Relaxed structures: Co4Pt3Ni

Films of Co4Pt3Ni with (010) faces were cut to different thicknesses. Each has the bulk's composition, and bare surfaces. Indices refer to the conventional cell of the ordered crystal (Immm). On the tetragonal axes of the simpler crystal in which Co and Pt aren't told apart, (010) is of the type {100}. The in-plane lattice was held at the bulk's, and all atoms relaxed.

The (010) surface of Co4Pt3Ni (Immm), 3.7 Å film, spin-polarized, relaxed in PBEsol:
16
Lattice="14.6942 0 0 0 3.6027 0 0 0 14.8635" pbc="T T F"
Pt 5.431 0 6.38
Pt 9.263 0 6.38
Ni 7.347 1.801 6.516
Pt 0 1.801 6.586
Co 3.599 1.801 6.661
Co 11.096 1.801 6.661
Co 1.86 0 6.762
Co 12.834 0 6.762
Co 5.487 1.801 8.101
Co 9.207 1.801 8.101
Co 3.749 0 8.203
Co 10.946 0 8.203
Ni 0 0 8.348
Pt 7.347 0 8.278
Pt 1.916 1.801 8.483
Pt 12.778 1.801 8.483

The (010) surface of Co4Pt3Ni (Immm), 3.7 Å film, spin-polarized, relaxed in r2SCAN:
16
Lattice="14.685 0 0 0 3.6448 0 0 0 14.8635" pbc="T T F"
Pt 5.416 0 6.419
Pt 9.27 0 6.419
Ni 7.343 1.822 6.502
Pt 0 1.822 6.587
Co 3.631 1.822 6.606
Co 11.054 1.822 6.606
Co 1.833 0 6.693
Co 12.852 0 6.693
Co 5.509 1.822 8.171
Co 9.176 1.822 8.171
Co 3.711 0 8.258
Pt 7.343 0 8.277
Co 10.974 0 8.258
Ni 0 0 8.361
Pt 1.927 1.822 8.444
Pt 12.758 1.822 8.444

The (010) surface of Co4Pt3Ni (Immm), 5.6 Å film, spin-polarized, relaxed in PBEsol:
24
Lattice="14.6942 0 0 0 3.6027 0 0 0 16.727" pbc="T T F"
Pt 0 1.801 6.424
Pt 5.42 0 6.526
Pt 9.274 0 6.526
Co 1.942 0 6.567
Co 12.752 0 6.567
Co 3.632 1.801 6.649
Ni 7.347 1.801 6.597
Co 11.062 1.801 6.649
Ni 0 0 8.363
Co 3.641 0 8.363
Pt 7.347 0 8.363
Co 11.053 0 8.363
Pt 1.84 1.801 8.363
Co 5.383 1.801 8.363
Co 9.311 1.801 8.363
Pt 12.854 1.801 8.363
Co 3.632 1.801 10.078
Ni 7.347 1.801 10.13
Co 11.062 1.801 10.078
Co 1.942 0 10.16
Pt 5.42 0 10.201
Pt 9.274 0 10.201
Co 12.752 0 10.16
Pt 0 1.801 10.303

The (010) surface of Co4Pt3Ni (Immm), 5.6 Å film, spin-polarized, relaxed in r2SCAN:
24
Lattice="14.685 0 0 0 3.6448 0 0 0 16.727" pbc="T T F"
Pt 0 1.822 6.435
Co 1.868 0 6.543
Pt 5.445 0 6.479
Pt 9.24 0 6.479
Co 12.817 0 6.543
Co 3.67 1.822 6.595
Ni 7.343 1.822 6.58
Co 11.015 1.822 6.595
Ni 0 0 8.363
Co 3.703 0 8.363
Pt 7.343 0 8.363
Co 10.982 0 8.363
Pt 1.89 1.822 8.363
Co 5.412 1.822 8.363
Co 9.273 1.822 8.363
Pt 12.795 1.822 8.363
Co 3.67 1.822 10.132
Ni 7.343 1.822 10.147
Co 11.015 1.822 10.132
Co 1.868 0 10.184
Pt 5.445 0 10.248
Pt 9.24 0 10.248
Co 12.817 0 10.184
Pt 0 1.822 10.292

The (010) surface of Co4Pt3Ni (Immm), 7.5 Å film, spin-polarized, relaxed in PBEsol:
32
Lattice="14.6942 0 0 0 3.6027 0 0 0 18.5905" pbc="T T F"
Pt 5.379 0 6.455
Pt 9.315 0 6.455
Pt 0 1.801 6.496
Ni 7.347 1.801 6.524
Co 1.918 0 6.641
Co 12.776 0 6.641
Co 3.598 1.801 6.677
Co 11.096 1.801 6.677
Co 5.402 1.801 8.25
Co 9.292 1.801 8.25
Pt 7.347 0 8.254
Ni 0 0 8.375
Co 3.668 0 8.354
Co 11.026 0 8.354
Pt 1.861 1.801 8.437
Pt 12.833 1.801 8.437
Pt 5.486 0 10.154
Pt 9.208 0 10.154
Co 3.679 1.801 10.237
Ni 7.347 1.801 10.216
Co 11.015 1.801 10.237
Co 1.945 0 10.34
Co 12.749 0 10.34
Pt 0 1.801 10.337
Co 3.749 0 11.913
Co 10.945 0 11.913
Co 5.429 1.801 11.949
Co 9.265 1.801 11.949
Ni 0 0 12.066
Pt 7.347 0 12.095
Pt 1.968 1.801 12.136
Pt 12.726 1.801 12.136

The (010) surface of Co4Pt3Ni (Immm), 7.5 Å film, spin-polarized, relaxed in r2SCAN:
32
Lattice="14.685 0 0 0 3.6448 0 0 0 18.5905" pbc="T T F"
Pt 5.404 0 6.447
Pt 9.281 0 6.447
Pt 0 1.822 6.403
Co 1.87 0 6.547
Co 12.815 0 6.547
Ni 7.343 1.822 6.531
Co 3.652 1.822 6.597
Co 11.033 1.822 6.597
Ni 0 0 8.31
Pt 7.343 0 8.278
Co 5.381 1.822 8.298
Co 9.304 1.822 8.298
Co 3.681 0 8.395
Co 11.004 0 8.395
Pt 1.856 1.822 8.363
Pt 12.829 1.822 8.363
Pt 5.487 0 10.228
Pt 9.198 0 10.228
Co 3.662 1.822 10.196
Co 11.023 1.822 10.196
Co 1.962 0 10.292
Co 12.723 0 10.292
Pt 0 1.822 10.312
Ni 7.343 1.822 10.281
Co 3.69 0 11.994
Co 10.995 0 11.994
Co 5.472 1.822 12.043
Co 9.213 1.822 12.043
Ni 0 0 12.06
Pt 1.939 1.822 12.144
Pt 12.746 1.822 12.144
Pt 7.343 0 12.188

The (010) surface of Co4Pt3Ni (Immm), 9.3 Å film, spin-polarized, relaxed in PBEsol:
40
Lattice="14.6942 0 0 0 3.6027 0 0 0 20.454" pbc="T T F"
Pt 5.418 0 6.503
Pt 9.276 0 6.503
Pt 0 1.801 6.459
Co 1.968 0 6.586
Co 12.726 0 6.586
Ni 7.347 1.801 6.579
Co 3.662 1.801 6.662
Co 11.032 1.801 6.662
Ni 0 0 8.312
Pt 7.347 0 8.332
Co 5.398 1.801 8.326
Co 9.296 1.801 8.326
Co 3.679 0 8.389
Co 11.015 0 8.389
Pt 1.891 1.801 8.371
Pt 12.803 1.801 8.371
Co 1.951 0 10.227
Pt 5.459 0 10.227
Pt 9.235 0 10.227
Co 12.743 0 10.227
Pt 0 1.801 10.227
Co 3.66 1.801 10.227
Ni 7.347 1.801 10.227
Co 11.034 1.801 10.227
Ni 0 0 12.142
Co 3.679 0 12.065
Pt 7.347 0 12.122
Co 11.015 0 12.065
Pt 1.891 1.801 12.083
Co 5.398 1.801 12.128
Co 9.296 1.801 12.128
Pt 12.803 1.801 12.083
Co 3.662 1.801 13.792
Co 11.032 1.801 13.792
Co 1.968 0 13.868
Co 12.726 0 13.868
Ni 7.347 1.801 13.875
Pt 5.418 0 13.951
Pt 9.276 0 13.951
Pt 0 1.801 13.995

The (010) surface of Co4Pt3Ni (Immm), 9.3 Å film, spin-polarized, relaxed in r2SCAN:
40
Lattice="14.685 0 0 0 3.6448 0 0 0 20.454" pbc="T T F"
Pt 5.425 0 6.431
Pt 9.26 0 6.431
Pt 0 1.822 6.409
Co 1.878 0 6.505
Co 12.807 0 6.505
Ni 7.343 1.822 6.546
Co 3.687 1.822 6.584
Co 10.998 1.822 6.584
Ni 0 0 8.291
Pt 7.343 0 8.289
Pt 1.894 1.822 8.335
Co 5.396 1.822 8.301
Co 9.289 1.822 8.301
Pt 12.791 1.822 8.335
Co 3.696 0 8.371
Co 10.989 0 8.371
Co 1.981 0 10.227
Pt 5.486 0 10.227
Pt 9.199 0 10.227
Co 12.704 0 10.227
Pt 0 1.822 10.227
Co 3.672 1.822 10.227
Ni 7.343 1.822 10.227
Co 11.013 1.822 10.227
Co 3.696 0 12.083
Co 10.989 0 12.083
Pt 1.894 1.822 12.119
Pt 12.791 1.822 12.119
Ni 0 0 12.163
Pt 7.343 0 12.165
Co 5.396 1.822 12.153
Co 9.289 1.822 12.153
Co 1.878 0 13.949
Co 12.807 0 13.949
Co 3.687 1.822 13.87
Ni 7.343 1.822 13.908
Co 10.998 1.822 13.87
Pt 5.425 0 14.022
Pt 9.26 0 14.022
Pt 0 1.822 14.045
